Relaxed structures: Ag3In3Sb2

In Ag3In3Sb2 at 4 GPa, every Sb atom was replaced by Au or Bi. Each began in the structure of Ag3In3Sb2, and the atoms and the lattice relaxed at 4 GPa within its symmetry.

Ag3In3Sb2 (Pmm2), at 4 GPa, relaxed in PBE (VASP):
{"group": "Pmm2", "cell": {"a": 4.403, "b": 6.041, "c": 6.818}, "sites": [["Ag", "1b", 0, 0.5, 0.3028], ["Ag", "2g", 0, 0.2665, 0.8543], ["In", "1c", 0.5, 0, 0.7063], ["In", "2h", 0.5, 0.2475, 0.1316], ["Sb", "1a", 0, 0, 0.399], ["Sb", "1d", 0.5, 0.5, 0.62]]}

Ag3In3Sb2 (Pmm2), at 4 GPa, relaxed in r2SCAN (VASP):
{"group": "Pmm2", "cell": {"a": 4.318, "b": 5.946, "c": 6.943}, "sites": [["Ag", "1b", 0, 0.5, 0.3068], ["Ag", "2g", 0, 0.2646, 0.8558], ["In", "1c", 0.5, 0, 0.7024], ["In", "2h", 0.5, 0.2469, 0.1284], ["Sb", "1a", 0, 0, 0.3967], ["Sb", "1d", 0.5, 0.5, 0.6258]]}

Ag3In3Au2 (Pmm2), at 4 GPa, relaxed in PBE (VASP):
{"group": "Pmm2", "cell": {"a": 4.604, "b": 6.456, "c": 5.163}, "sites": [["Ag", "1b", 0, 0.5, 0.3373], ["Ag", "2g", 0, 0.2545, 0.8275], ["Au", "1a", 0, 0, 0.3264], ["Au", "1d", 0.5, 0.5, 0.6696], ["In", "1c", 0.5, 0, 0.6695], ["In", "2h", 0.5, 0.2608, 0.171]]}

Ag3In3Au2 (Pmm2), at 4 GPa, relaxed in r2SCAN (VASP):
{"group": "Pmm2", "cell": {"a": 4.561, "b": 6.382, "c": 5.127}, "sites": [["Ag", "1b", 0, 0.5, 0.3357], ["Ag", "2g", 0, 0.2537, 0.8284], ["Au", "1a", 0, 0, 0.3288], ["Au", "1d", 0.5, 0.5, 0.6688], ["In", "1c", 0.5, 0, 0.6689], ["In", "2h", 0.5, 0.2604, 0.1706]]}

Ag3In3Bi2 (Pmm2), at 4 GPa, relaxed in PBE (VASP):
{"group": "Pmm2", "cell": {"a": 4.496, "b": 6.083, "c": 6.851}, "sites": [["Ag", "1b", 0, 0.5, 0.2631], ["Ag", "2g", 0, 0.2669, 0.8612], ["Bi", "1a", 0, 0, 0.4146], ["Bi", "1d", 0.5, 0.5, 0.602], ["In", "1c", 0.5, 0, 0.731], ["In", "2h", 0.5, 0.2462, 0.1334]]}

Ag3In3Bi2 (Pmm2), at 4 GPa, relaxed in r2SCAN (VASP):
{"group": "Pmm2", "cell": {"a": 4.44, "b": 6.006, "c": 6.885}, "sites": [["Ag", "1b", 0, 0.5, 0.2593], ["Ag", "2g", 0, 0.2668, 0.8621], ["Bi", "1a", 0, 0, 0.4145], ["Bi", "1d", 0.5, 0.5, 0.6073], ["In", "1c", 0.5, 0, 0.7312], ["In", "2h", 0.5, 0.245, 0.1318]]}
